Ti3Hf2C2N3 (R3m)

The starting structure is that of TiN (Fm-3m), with 2/5 of the N replaced by C and 2/5 of the Ti replaced by Hf in one ordered arrangement.

How was it computed?
We optimised the atoms and lattice with plane-wave PBEsol, keeping the symmetry. For comparison we relaxed it with the machine-learned potential PET-MAD-S 1.6.

Computing times, on virtual CPUs of a shared Intel Xeon (Granite Rapids) server
Method | k-points | One run
PBEsol | 12×12×12 | 2 min on 4 CPUs
r2SCAN+SOC | 12×12×12 | 11 min on 4 CPUs
PET-MAD-S 1.6 | n/a | under 1 s on 1 CPU
One run is the wall time to compute the 10-atom cell from scratch, at fixed geometry with those k-points, plus any analysis of its bands, orbitals and charges, which differs between methods.

The density of states is a broadened average over interpolated bands, and can be 20% or more from the value at the Fermi level itself. The formation energy's elemental references include diamond-cubic C.

What does the calculation predict?
Method | Formation energy (eV/atom) | Bulk modulus (GPa) | Density of states within 0.4 eV of E_F (states/eV per atom)
PBEsol | −1.522 | n/a | 0.30
PET-MAD-S 1.6 | −1.645 | 243 | n/a

What is known of its stability?
At 0 K, PET-MAD-S 1.6 finds no imaginary vibration in a supercell of 40 atoms.

Where are the atoms?
The crystal is trigonal, R3m (No. 160, hexagonal axes), with a = 3.100 Å, c = 37.708 Å. Its sites are C 3a (0, 0, 0.5012), 3a (0, 0, 0.3030); N 3a (0, 0, 0.7009), 3a (0, 0, 0.0964), 3a (0, 0, 0.8991); Ti 3a (0, 0, 0.0019), 3a (0, 0, 0.3976), 3a (0, 0, 0.1992); Hf 3a (0, 0, 0.7992), 3a (0, 0, 0.6013).